Computed properties of ZnAl4HfN6 (Cm)

This crystal was modelled from MgAl4ZrN6 (Cm; itself made from YAl2N3 by substitution) by replacing Zr by Hf, then replacing Mg by Zn.

Method
The geometry is from PBEsol (VASP, 520 eV cutoff) under symmetry constraints. Values from the machine-learned potential MACE-MPA-0 follow a separate relaxation.

Properties
Formation energy (eV/atom): PBEsol gives −1.327, MACE-MPA-0 gives −1.273
Mean static permittivity: PBEsol gives 10.3
Bulk modulus (GPa): PBEsol gives 184, MACE-MPA-0 gives 169
Mean electronic permittivity: PBEsol gives 5.39
Shear modulus (GPa): PBEsol gives 87, MACE-MPA-0 gives 90

Stability
At 0 K, PBEsol finds no imaginary vibration at the zone centre.

Structure
The crystal is monoclinic, Cm (No. 8), with a = 5.578 Å, b = 9.669 Å, c = 5.035 Å, β = 90.1°. Its sites are N 4b (0.157, 0.178, 0.134), 4b (0.342, 0.322, 0.633), 2a (0.693, 0, 0.110), 2a (0.310, 0, 0.607); Zn 2a (0.321, 0, 0.018); Al 4b (0.164, 0.167, 0.505), 4b (0.341, 0.327, 0.014); Hf 2a (0.666, 0, 0.517). Hf has 4 N at 2.03 to 2.06 Å; Al has 4 N at 1.87 to 1.92 Å; Zn has 4 N at 2.04 to 2.13 Å.

Computing times, on virtual CPUs of a shared server
Method | k-points | One run
PBEsol (VASP) | 5×5×5 | not given
rSCAN (GPAW) | 5×5×5 | 10 min on 4 CPUs
MACE-MPA-0 | n/a | under 1 s on 1 CPU
One run is the wall time to compute the 12-atom cell from scratch, at fixed geometry with those k-points, plus any analysis of its bands, orbitals and charges, which differs between methods.